Relaxed structures from a DFT study of 2H-WS2 (P63/mmc) with V on 2% of the W sites (3.7×10²⁰ cm⁻³); bulk layered crystal, periodic array of neutral dopants, at the undoped r2SCAN+rVV10 lattice

They can include metastable forms, forms that only their symmetry keeps from distorting, and reference structures, such as a clean host or a free molecule. Many lattices were held, and may come from another functional.

A doped cell (100 S, 1 V and 49 W atoms), relaxed in r2SCAN+rVV10 on the undoped crystal's lattice:
150
Lattice="0 0 12.4942 7.9262 13.7286 0 -7.9262 13.7286 0" pbc="T T T"
S 0 3.662 1.559
S -1.585 6.406 1.559
S 1.585 6.406 1.559
S -3.174 9.151 1.559
S 0 9.151 1.559
S 3.174 9.151 1.559
S -4.76 11.896 1.561
S -1.586 11.897 1.56
S 1.586 11.897 1.56
S 4.76 11.896 1.561
S -6.344 14.642 1.559
S -3.172 14.644 1.56
S 0 14.644 1.56
S 3.172 14.644 1.56
S 6.344 14.642 1.559
S -4.757 17.39 1.559
S -1.586 17.391 1.56
S 1.586 17.391 1.56
S 4.757 17.39 1.559
S -3.17 20.139 1.559
S 0 20.14 1.561
S 3.17 20.139 1.559
S -1.552 22.9 1.591
S 1.552 22.9 1.591
S 0 25.588 1.591
W 0 1.831 3.124
W -1.585 4.577 3.124
W 1.585 4.577 3.124
W -3.17 7.322 3.124
W 0 7.321 3.124
W 3.17 7.322 3.124
W -4.759 10.065 3.124
W -1.586 10.066 3.124
W 1.586 10.066 3.124
W 4.759 10.065 3.124
W -6.345 12.812 3.124
W -3.173 12.812 3.124
W 0 12.812 3.124
W 3.173 12.812 3.124
W 6.345 12.812 3.124
W -4.758 15.559 3.124
W -1.586 15.56 3.124
W 1.586 15.56 3.124
W 4.758 15.559 3.124
W -3.172 18.307 3.124
W 0 18.308 3.124
W 3.172 18.307 3.124
W -1.586 21.054 3.124
W 1.586 21.054 3.124
V 0 23.796 3.124
S 0 3.662 4.688
S -1.585 6.406 4.688
S 1.585 6.406 4.688
S -3.174 9.151 4.688
S 0 9.151 4.688
S 3.174 9.151 4.688
S -4.76 11.896 4.686
S -1.586 11.897 4.687
S 1.586 11.897 4.687
S 4.76 11.896 4.686
S -6.344 14.642 4.688
S -3.172 14.644 4.687
S 0 14.644 4.687
S 3.172 14.644 4.687
S 6.344 14.642 4.688
S -4.757 17.39 4.688
S -1.586 17.391 4.687
S 1.586 17.391 4.687
S 4.757 17.39 4.688
S -3.17 20.139 4.688
S 0 20.14 4.686
S 3.17 20.139 4.688
S -1.552 22.9 4.656
S 1.552 22.9 4.656
S 0 25.588 4.656
S 0 1.83 7.805
S -1.585 4.576 7.805
S 1.585 4.576 7.805
S -3.171 7.322 7.805
S 0 7.322 7.805
S 3.171 7.322 7.805
S -4.757 10.067 7.804
S -1.586 10.068 7.805
S 1.586 10.068 7.805
S 4.757 10.067 7.804
S -6.342 12.812 7.804
S -3.171 12.813 7.805
S 0 12.813 7.805
S 3.171 12.813 7.805
S 6.342 12.812 7.804
S -4.756 15.559 7.805
S -1.585 15.559 7.805
S 1.585 15.559 7.805
S 4.756 15.559 7.805
S -3.17 18.305 7.805
S 0 18.305 7.805
S 3.17 18.305 7.805
S -1.585 21.052 7.804
S 1.585 21.052 7.804
S 0 23.796 7.805
W 0 3.661 9.371
W -1.586 6.407 9.371
W 1.586 6.407 9.371
W -3.171 9.153 9.371
W 0 9.153 9.371
W 3.171 9.153 9.371
W -4.757 11.898 9.371
W -1.585 11.898 9.371
W 1.585 11.898 9.371
W 4.757 11.898 9.371
W -6.341 14.643 9.371
W -3.171 14.644 9.371
W 0 14.644 9.371
W 3.171 14.644 9.371
W 6.341 14.643 9.371
W -4.755 17.389 9.371
W -1.585 17.39 9.371
W 1.585 17.39 9.371
W 4.755 17.389 9.371
W -3.17 20.136 9.371
W 0 20.136 9.371
W 3.17 20.136 9.371
W -1.585 22.881 9.371
W 1.585 22.881 9.371
W 0 25.626 9.371
S 0 1.83 10.936
S -1.585 4.576 10.936
S 1.585 4.576 10.936
S -3.171 7.322 10.936
S 0 7.322 10.936
S 3.171 7.322 10.936
S -4.757 10.067 10.937
S -1.586 10.068 10.936
S 1.586 10.068 10.936
S 4.757 10.067 10.937
S -6.342 12.812 10.937
S -3.171 12.813 10.936
S 0 12.813 10.936
S 3.171 12.813 10.936
S 6.342 12.812 10.937
S -4.756 15.559 10.936
S -1.585 15.559 10.936
S 1.585 15.559 10.936
S 4.756 15.559 10.936
S -3.17 18.305 10.936
S 0 18.305 10.936
S 3.17 18.305 10.936
S -1.585 21.052 10.937
S 1.585 21.052 10.937
S 0 23.796 10.937
